Trigonal LiSb2GaSe5 from first principles

LiSb2GaSe5 was modelled from CuSb2GaTe5 (P3m1; itself made from Ge2Sb2Te5 by substitution) by replacing Te by Se, then replacing Cu by Li.

Method
Structure relaxed by PBE+D3(BJ) in the program VASP.

Computing times, on virtual CPUs of a shared server
Method | k-points | One run
PBE+D3(BJ) (VASP) | 9×9×2 | 2.2 min on 1 CPU
r2SCAN+rVV10 (VASP) | 9×9×2 | 12 min on 2 CPUs
One run is the wall time to compute the 9-atom cell from scratch, at fixed geometry with those k-points, plus any analysis of its bands, orbitals and charges, which differs between methods.

The density of states is a broadened average over interpolated bands, and can be 20% or more from the value at the Fermi level itself.

Structure
data_LiSb2GaSe5
_symmetry_space_group_name_H-M 'P3m1'
_symmetry_Int_Tables_number 156
_cell_length_a 3.911
_cell_length_b 3.911
_cell_length_c 15.475
_cell_angle_alpha 90
_cell_angle_beta 90
_cell_angle_gamma 120
loop_
_atom_site_label
_atom_site_fract_x
_atom_site_fract_y
_atom_site_fract_z
Li1 0.6667 0.3333 0.8885
Ga1 0.3333 0.6667 0.0917
Sb1 0 0 0.3187
Sb2 0 0 0.6895
Se1 0 0 0.0055
Se2 0.6667 0.3333 0.1924
Se3 0.3333 0.6667 0.8083
Se4 0.3333 0.6667 0.4216
Se5 0.6667 0.3333 0.5839

Properties
Formation energy (eV/atom): PBE+D3(BJ) gives −0.477
Volume per atom (Å³): PBE+D3(BJ) gives 22.78
Density of states at E_F (states/eV per atom): PBE+D3(BJ) gives 0.21

It has no band gap in PBE+D3(BJ). Local-orbital optB88-vdW in the program CP2K disagrees on the volume per atom, giving 24.73 Å³.